Monoclinic W2ReMoS7Se from first principles

W2ReMoS7Se was modelled from W2Mo2S7Se (Pm; itself made from MoS2 by substitution) by replacing 50% of the Mo by Re in an ordered pattern.

How was it computed?
PBE+D3(BJ): plane-wave DFT (VASP), gave the structure

Computing times, on virtual CPUs of a shared server
Method | k-points | One run
PBE+D3(BJ) (VASP) | 6×10×3 | 4.9 min on 2 CPUs
One run is the wall time to compute the 12-atom cell from scratch, at fixed geometry with those k-points, plus any analysis of its bands, orbitals and charges, which differs between methods.

The density of states is a broadened average over interpolated bands, and can be 20% or more from the value at the Fermi level itself. The formation energy's elemental references include the S8 molecule.

Where are the atoms?
Monoclinic, Pm (No. 6), with a = 5.494 Å, b = 3.154 Å, c = 12.300 Å, β = 98.6°
S 1a (0.712, 0, 0.1385), 1a (0.624, 0, 0.8705), 1a (0.208, 0, 0.6264), 1a (0.123, 0, 0.3687), 1b (0.708, 1/2, 0.6266), 1b (0.622, 1/2, 0.3691), 1b (0.211, 1/2, 0.1264)
Se 1b (0.125, 1/2, 0.8652)
Re 1a (0.981, 0, 0.0048)
Mo 1b (0.999, 1/2, 0.4975)
W 1a (0.497, 0, 0.4978), 1b (0.522, 1/2, 0.0044)

What does the calculation predict?
Property | PBE+D3(BJ)
Formation energy (eV/atom) | −0.783
Volume per atom (Å³) | 17.56
Density of states within 0.4 eV of E_F (states/eV per atom) | 0.23

It has no band gap in PBE+D3(BJ), and the states at the Fermi level are mainly Re d and W d.